AgAu2AsTe4 (I-42m)

AgAu2AsTe4 was built from AgCu2AsTe4 (I-42m) by replacing Cu by Au.

Method
We optimised the atoms and lattice with plane-wave r2SCAN in VASP, keeping the symmetry. For comparison we relaxed it with PBEsol (VASP), the machine-learned potential PET-MAD-S 1.6 and SG4 (VASP).

Computing times, on virtual CPUs of a shared Intel Xeon server
Method | k-points | One run
r2SCAN (VASP) | 9×9×9 | 3.5 min on 16 CPUs
PBEsol (VASP) | 9×9×9 | 3.2 min on 2 CPUs
SG4 (VASP) | 9×9×9 | 3.2 min on 2 CPUs
HSE06 (VASP) | 5×5×5 | 35 min on 16 CPUs
PET-MAD-S 1.6 | n/a | under 1 s on 1 CPU
One run is the wall time to compute the 8-atom cell from scratch, at fixed geometry with those k-points, plus any analysis of its bands, orbitals and charges, which differs between methods.

SG4 is a GGA for solids, built on the semiclassical atom's expansion to fourth order. The density of states is a broadened average over interpolated bands, and can be 20% or more from the value at the Fermi level itself.

Structure
The crystal is tetragonal (I-42m). Its primitive cell in POSCAR format:
AgAu2AsTe4
1.0
-3.1658 3.1658 6.1737
3.1658 -3.1658 6.1737
3.1658 3.1658 -6.1737
Au As Ag Te
2 1 1 4
Direct
0.25 0.75 0.5
0.75 0.25 0.5
0.5 0.5 0
0 0 0
0.1273 0.6169 0
0.3831 0.3831 0.5104
0.6169 0.1273 0
0.8727 0.8727 0.4896

Properties
Formation energy (eV/atom): r2SCAN gives 0.011, PBEsol gives 0.063, PET-MAD-S 1.6 gives 0.026, SG4 gives 0.101
Volume per atom (Å³): r2SCAN gives 30.94, PBEsol gives 30.17, PET-MAD-S 1.6 gives 31.23, SG4 gives 30.01
Bulk modulus (GPa): PET-MAD-S 1.6 gives 49
Density of states at E_F (states/eV per atom): r2SCAN gives 0.39, PBEsol gives 0.44, SG4 gives 0.43

It has no band gap in r2SCAN.

Stability
At 0 K, PET-MAD-S 1.6 finds no imaginary vibration in a supercell of 64 atoms.